Relaxed structures: PtCuAl4

Films of PtCuAl4 with (11-20) faces were cut to different thicknesses. Each has the bulk's composition, and bare surfaces. Indices refer to the conventional cell of the ordered crystal (R-3m). On the cubic axes of the simpler crystal in which Cu and Pt aren't told apart, (11-20) is of the type {110}. The in-plane lattice was held at the bulk's, and all atoms relaxed.

The (11-20) surface of PtCuAl4 (R-3m), 4.1 Å film, relaxed in r2SCAN:
12
Lattice="7.1561 0.0019 0 -2.3644 6.718 0 0 0 15.0538" pbc="T T F"
Cu 3.578 0.001 6.508
Al 3.537 2.512 6.525
Al 1.255 4.208 6.525
Pt -1.182 3.359 6.573
Al 5.801 0.901 6.678
Al -1.01 5.819 6.678
Al 0.173 2.46 8.375
Al 4.619 4.26 8.375
Pt 0 0 8.481
Al 2.437 0.849 8.529
Cu 2.396 3.36 8.546
Al 2.355 5.871 8.529

The (11-20) surface of PtCuAl4 (R-3m), 6.2 Å film, relaxed in r2SCAN:
18
Lattice="7.1561 0.0019 0 -2.3644 6.718 0 0 0 17.1075" pbc="T T F"
Cu 3.578 0.001 6.549
Al 3.544 2.538 6.514
Al 1.248 4.182 6.514
Al 5.836 0.888 6.637
Pt -1.182 3.359 6.554
Al -1.044 5.832 6.637
Pt 0 0 8.554
Al 2.423 0.897 8.554
Al 0.061 2.551 8.554
Cu 2.396 3.36 8.554
Al 4.731 4.169 8.554
Al 2.368 5.823 8.554
Al 5.836 0.888 10.47
Al -1.044 5.832 10.47
Cu 3.578 0.001 10.559
Al 3.544 2.538 10.593
Pt -1.182 3.359 10.553
Al 1.248 4.182 10.593

The (11-20) surface of PtCuAl4 (R-3m), 8.2 Å film, relaxed in r2SCAN:
24
Lattice="7.1561 0.0019 0 -2.3644 6.718 0 0 0 19.1613" pbc="T T F"
Cu 3.578 0.001 6.549
Al 3.556 2.527 6.541
Al 1.236 4.193 6.541
Al 5.81 0.903 6.623
Pt -1.182 3.359 6.578
Al -1.018 5.817 6.623
Pt 0 0 8.494
Al 2.406 0.885 8.548
Al 2.386 5.835 8.548
Al 0.043 2.552 8.582
Cu 2.396 3.36 8.59
Al 4.748 4.168 8.582
Cu 3.578 0.001 10.572
Al 5.931 0.809 10.579
Al 3.568 2.476 10.613
Al 1.224 4.244 10.613
Al -1.139 5.911 10.579
Pt -1.182 3.359 10.668
Al 0.164 2.458 12.538
Al 4.628 4.262 12.538
Pt 0 0 12.583
Al 2.418 0.834 12.62
Cu 2.396 3.36 12.612
Al 2.373 5.886 12.62
